Relaxed structures: AuCu2Sn3

In AuCu2Sn3, every Cu atom was replaced by Ni or Ag. Each began in the structure of AuCu2Sn3, and the atoms and the lattice relaxed within its symmetry.

AuNi2Sn3 (P63/mmc), relaxed in PBEsol (VASP):
{"group": "P6_3/mmc", "cell": {"a": 4.055, "c": 15.476}, "sites": [["Au", "2a", 0, 0, 0], ["Ni", "4e", 0, 0, 0.171], ["Sn", "2c", "1/3", "2/3", 0.25], ["Sn", "4f", "1/3", "2/3", 0.6]]}

AuAg2Sn3 (P63/mmc), relaxed in PBEsol (VASP):
{"group": "P6_3/mmc", "cell": {"a": 4.33, "c": 16.584}, "sites": [["Ag", "4e", 0, 0, 0.1673], ["Au", "2a", 0, 0, 0], ["Sn", "2c", "1/3", "2/3", 0.25], ["Sn", "4f", "1/3", "2/3", 0.5808]]}

AuAg2Sn3 (P63/mmc), held on the lattice of AuCu2Sn3, relaxed in r2SCAN (VASP):
{"group": "P6_3/mmc", "cell": {"a": 4.211, "c": 15.635}, "sites": [["Ag", "4e", 0, 0, 0.1675], ["Au", "2a", 0, 0, 0], ["Sn", "2c", "1/3", "2/3", 0.25], ["Sn", "4f", "1/3", "2/3", 0.5823]]}

AuAg2Sn3 (P63/mmc), held on the lattice of AuCu2Sn3, relaxed in PBEsol (VASP):
{"group": "P6_3/mmc", "cell": {"a": 4.187, "c": 15.522}, "sites": [["Ag", "4e", 0, 0, 0.1675], ["Au", "2a", 0, 0, 0], ["Sn", "2c", "1/3", "2/3", 0.25], ["Sn", "4f", "1/3", "2/3", 0.5829]]}
